Crystal record: RuV2WO10 (Pmn21)

The starting structure is that of TaNbO5 (Pnma), with Nb replaced by V and Ta replaced by equal parts of Ru and W in one ordered arrangement.

r2SCAN: meta-GGA DFT (our DFT code), gave the structure
PBE: plane-wave DFT (our DFT code), relaxed for itself
PET-OMat-S: machine-learned potential, relaxed for itself

Computing times, on virtual CPUs of a shared Intel Xeon (Granite Rapids) server
Method | k-points | One run
r2SCAN (our DFT code) | 6×3×5 | 3 min on 4 CPUs
r2SCAN (VASP) | 6×3×5 | not given
PBE (our DFT code) | 6×3×5 | 3.4 min on 2 CPUs
r2SCAN (our DFT code, second run) | 6×3×5 | 1.9 min on 2 CPUs
PET-OMat-S | n/a | under 1 s on 1 CPU
One run is the wall time to compute the 28-atom cell from scratch, at fixed geometry with those k-points, plus any analysis of its bands, orbitals and charges, which differs between methods.

The density of states is a broadened average over interpolated bands, and can be 20% or more from the value at the Fermi level itself.

Formation energy (eV/atom): r2SCAN gives −1.948, PBE gives −1.835
Volume per atom (Å³): r2SCAN gives 15.44, PBE gives 15.93, PET-OMat-S gives 16.72
Density of states within 0.4 eV of E_F (states/eV per atom): r2SCAN gives 0.22, PBE gives 0.28

It has no band gap in r2SCAN, and the states at the Fermi level are mainly V d, Ru d and O p.

At 0 K, PET-OMat-S finds a vibration that is very soft or unstable.

data_RuV2WO10
_symmetry_space_group_name_H-M 'Pmn21'
_symmetry_Int_Tables_number 31
_cell_length_a 5.47
_cell_length_b 11.641
_cell_length_c 6.788
_cell_angle_alpha 90
_cell_angle_beta 90
_cell_angle_gamma 90
loop_
_atom_site_label
_atom_site_fract_x
_atom_site_fract_y
_atom_site_fract_z
O1 0.2574 0.2523 0.4946
O2 0 0.6602 0.2921
O3 0.2308 0.3794 0.1777
O4 0 0.4424 0.5125
O5 0 0.1745 0.1951
O6 0.2611 0.137 0.8355
O7 0 0.9453 0.0168
V1 0 0.3255 0.3451
V2 0 0.794 0.1223
Ru1 0 0.5996 0.5299
W1 0 0.0976 0.9705